Monoclinic Ca2PdPtO6 from first principles

Ca2PdPtO6 was modelled from BaPdO3 (C2/m) by replacing 50% of the Pd by Pt in an ordered pattern, then replacing Ba by Ca.

The geometry is from HSE06 (VASP, 520 eV cutoff) under symmetry constraints. Values from r2SCAN (VASP) and the machine-learned potential MACE-MPA-0 follow a separate relaxation.

Computing times, on virtual CPUs of a shared Intel Xeon server
Method | k-points | One run
HSE06 (VASP) | 3×3×3 | 7 min on 16 CPUs
r2SCAN (VASP) | 5×5×5 | 4.5 min on 1 CPU
mBJ (VASP) | 5×5×5 | 15 min on 1 CPU
mTASK (VASP) | 5×5×5 | 24 min on 1 CPU
MACE-MPA-0 | n/a | under 1 s on 1 CPU
One run is the wall time to compute the 10-atom cell from scratch, at fixed geometry with those k-points, plus any analysis of its bands, orbitals and charges, which differs between methods. Semilocal runs correct the energies, forces and stresses of HSE06 (VASP) for a coarse k-mesh, and a single run's time leaves them out.

A machine-learned potential finds that this structure, once disturbed, distorts and gains at least 34 meV per atom. Spin-orbit coupling is left out of the properties listed below, though the crystal holds Pt. The HSE06 k-mesh is coarse, which can put its gap about 0.05 eV off.

data_Ca2PdPtO6
_symmetry_space_group_name_H-M 'C2/m'
_symmetry_Int_Tables_number 12
_cell_length_a 9.824
_cell_length_b 5.286
_cell_length_c 5.375
_cell_angle_alpha 90
_cell_angle_beta 109.96
_cell_angle_gamma 90
loop_
_atom_site_label
_atom_site_fract_x
_atom_site_fract_y
_atom_site_fract_z
O1 0.8386 0 0.1513
O2 0.0858 0.2363 0.3095
Pt1 0 0 0
Pd1 0 0 0.5
Ca1 0.3113 0 0.3098

At 0 K, PBEsol in the program VASP finds it unstable, with imaginary vibration at the zone centre (down to 96i cm⁻¹).

Band gap (eV): HSE06 gives 2.96, r2SCAN gives 1.43
Formation energy (eV/atom): HSE06 gives −1.441, r2SCAN gives −1.610, MACE-MPA-0 gives −1.526
Volume per atom (Å³): HSE06 gives 13.12, r2SCAN gives 12.84, MACE-MPA-0 gives 13.58
Harmonic-mean electron mass (m_e): HSE06 gives 2.449, r2SCAN gives 2.046
Harmonic-mean hole mass (m_e): HSE06 gives 1.95

In HSE06 the gap is indirect. mBJ in the program VASP disagrees on the harmonic-mean electron mass, giving 3.511 m_e.